Relaxed structures: SrPd2Bi

In SrPd2Bi, a fraction x of the Bi atoms was replaced by Sb. Every composition used one cell of 16 atoms with 4 of these sites, and the atoms and the lattice relaxed.

SrPd2Bi (Pmmn), relaxed in r2SCAN:
{"group": "Pmmn", "origin": 2, "cell": {"a": 4.786, "b": 7.163, "c": 5.734}, "sites": [["Bi", "2b", 0.25, 0.75, 0.3036], ["Pd", "4e", 0.25, 0.049, 0.619], ["Sr", "2a", 0.25, 0.25, 0.1531]]}

SrPd2Bi (Pmmn), relaxed in PBEsol:
{"group": "Pmmn", "origin": 2, "cell": {"a": 4.737, "b": 7.05, "c": 5.687}, "sites": [["Bi", "2b", 0.25, 0.75, 0.298], ["Pd", "4e", 0.25, 0.0466, 0.6228], ["Sr", "2a", 0.25, 0.25, 0.1554]]}

Sr4Pd8Bi3Sb (Fmm2), relaxed in PBEsol:
{"group": "Fmm2", "cell": {"a": 9.42, "b": 14.08, "c": 11.356}, "sites": [["Bi", "4a", 0, 0, 0.6093], ["Bi", "8b", 0.25, 0.25, 0.4011], ["Pd", "8c", 0, 0.147, 0.4458], ["Pd", "8c", 0, 0.1483, 0.9333], ["Pd", "16e", 0.244, 0.1, 0.0632], ["Sb", "4a", 0, 0, 0.0802], ["Sr", "8c", 0, 0.2457, 0.1729], ["Sr", "8d", 0.24, 0, 0.3258]]}

Sr2Pd4BiSb (C2/c), relaxed in PBEsol:
{"group": "C2/c", "cell": {"a": 9.375, "b": 11.322, "c": 8.461, "beta": 123.59}, "sites": [["Bi", "4e", 0, 0.1057, 0.75], ["Pd", "8f", 0.1443, 0.4315, 0.0515], ["Pd", "8f", 0.1547, 0.0563, 0.5472], ["Sb", "4e", 0, 0.4243, 0.25], ["Sr", "8f", 0.2449, 0.1749, 0.2584]]}

Sr4Pd8BiSb3 (Fmm2), relaxed in PBEsol:
{"group": "Fmm2", "cell": {"a": 9.305, "b": 14.089, "c": 11.327}, "sites": [["Bi", "4a", 0, 0, 0.8953], ["Pd", "8c", 0, 0.1497, 0.0576], ["Pd", "8c", 0, 0.1521, 0.5698], ["Pd", "16e", 0.2438, 0.1007, 0.4391], ["Sb", "4a", 0, 0, 0.4259], ["Sb", "8b", 0.25, 0.25, 0.0848], ["Sr", "8c", 0, 0.2458, 0.323], ["Sr", "8d", 0.241, 0, 0.1759]]}

SrPd2Sb (Pmmn), relaxed in r2SCAN:
{"group": "Pmmn", "origin": 2, "cell": {"a": 4.671, "b": 7.135, "c": 5.696}, "sites": [["Pd", "4e", 0.25, 0.0526, 0.6214], ["Sb", "2b", 0.25, 0.75, 0.3359], ["Sr", "2a", 0.25, 0.25, 0.1424]]}

SrPd2Sb (Pmmn), relaxed in PBEsol:
{"group": "Pmmn", "origin": 2, "cell": {"a": 4.62, "b": 7.041, "c": 5.661}, "sites": [["Pd", "4e", 0.25, 0.051, 0.6245], ["Sb", "2b", 0.25, 0.75, 0.3331], ["Sr", "2a", 0.25, 0.25, 0.1439]]}
